Relaxed structures: Li2FeO3

Biaxial strain was applied to Li2FeO3 in the (001) plane. Positive strain is tensile. Indices refer to the conventional cell of the ordered crystal (C2/m). On the cubic axes of the simpler crystal in which Li and Fe aren't told apart, (001) is of the type {111}. The atoms and the rest of the lattice relaxed, so that the only stress is the imposed one.

Li2FeO3 (C2/m), spin-polarized, unstable to distortion according to a learned potential, relaxed in PBEsol (VASP):
{"group": "C2/m", "cell": {"a": 4.864, "b": 8.416, "c": 4.951, "beta": 109.41}, "sites": [["Fe", "4g", 0, 0.1667, 0], ["Li", "2b", 0, 0.5, 0], ["Li", "2c", 0, 0, 0.5], ["Li", "4h", 0, 0.3392, 0.5], ["O", "4i", 0.2188, 0, 0.2271], ["O", "8j", 0.2451, 0.179, 0.7774]]}

Li2FeO3 (C2/m), -2% biaxial strain in the (001) plane, spin-polarized, relaxed in PBEsol (VASP):
{"group": "C2/m", "cell": {"a": 4.766, "b": 8.247, "c": 4.983, "beta": 108.75}, "sites": [["Fe", "4g", 0, 0.1667, 0], ["Li", "2b", 0, 0.5, 0], ["Li", "2c", 0, 0, 0.5], ["Li", "4h", 0, 0.339, 0.5], ["O", "4i", 0.2227, 0, 0.2277], ["O", "8j", 0.2471, 0.1771, 0.7751]]}

Li2FeO3 (C2/m), -1% biaxial strain in the (001) plane, spin-polarized, relaxed in PBEsol (VASP):
{"group": "C2/m", "cell": {"a": 4.814, "b": 8.331, "c": 4.967, "beta": 109.08}, "sites": [["Fe", "4g", 0, 0.1667, 0], ["Li", "2b", 0, 0.5, 0], ["Li", "2c", 0, 0, 0.5], ["Li", "4h", 0, 0.3391, 0.5], ["O", "4i", 0.2206, 0, 0.2275], ["O", "8j", 0.2462, 0.178, 0.7762]]}

Li2FeO3 (C2/m), +1% biaxial strain in the (001) plane, spin-polarized, relaxed in PBEsol (VASP):
{"group": "C2/m", "cell": {"a": 4.912, "b": 8.5, "c": 4.937, "beta": 109.74}, "sites": [["Fe", "4g", 0, 0.1667, 0], ["Li", "2b", 0, 0.5, 0], ["Li", "2c", 0, 0, 0.5], ["Li", "4h", 0, 0.3392, 0.5], ["O", "4i", 0.217, 0, 0.2269], ["O", "8j", 0.2442, 0.1798, 0.7785]]}

Li2FeO3 (C2/m), +2% biaxial strain in the (001) plane, spin-polarized, relaxed in PBEsol (VASP):
{"group": "C2/m", "cell": {"a": 4.96, "b": 8.584, "c": 4.924, "beta": 110.08}, "sites": [["Fe", "4g", 0, 0.1668, 0], ["Li", "2b", 0, 0.5, 0], ["Li", "2c", 0, 0, 0.5], ["Li", "4h", 0, 0.3391, 0.5], ["O", "4i", 0.2152, 0, 0.2265], ["O", "8j", 0.2434, 0.1807, 0.7794]]}

Li2FeO3 (C2/m), +2% biaxial strain in the (001) plane, other dimensions held, spin-polarized, relaxed in PBEsol (VASP):
{"group": "C2/m", "cell": {"a": 4.961, "b": 8.584, "c": 4.962, "beta": 109.77}, "sites": [["Fe", "4g", 0, 0.1668, 0], ["Li", "2b", 0, 0.5, 0], ["Li", "2c", 0, 0, 0.5], ["Li", "4h", 0, 0.3384, 0.5], ["O", "4i", 0.2139, 0, 0.2251], ["O", "8j", 0.244, 0.1809, 0.7805]]}
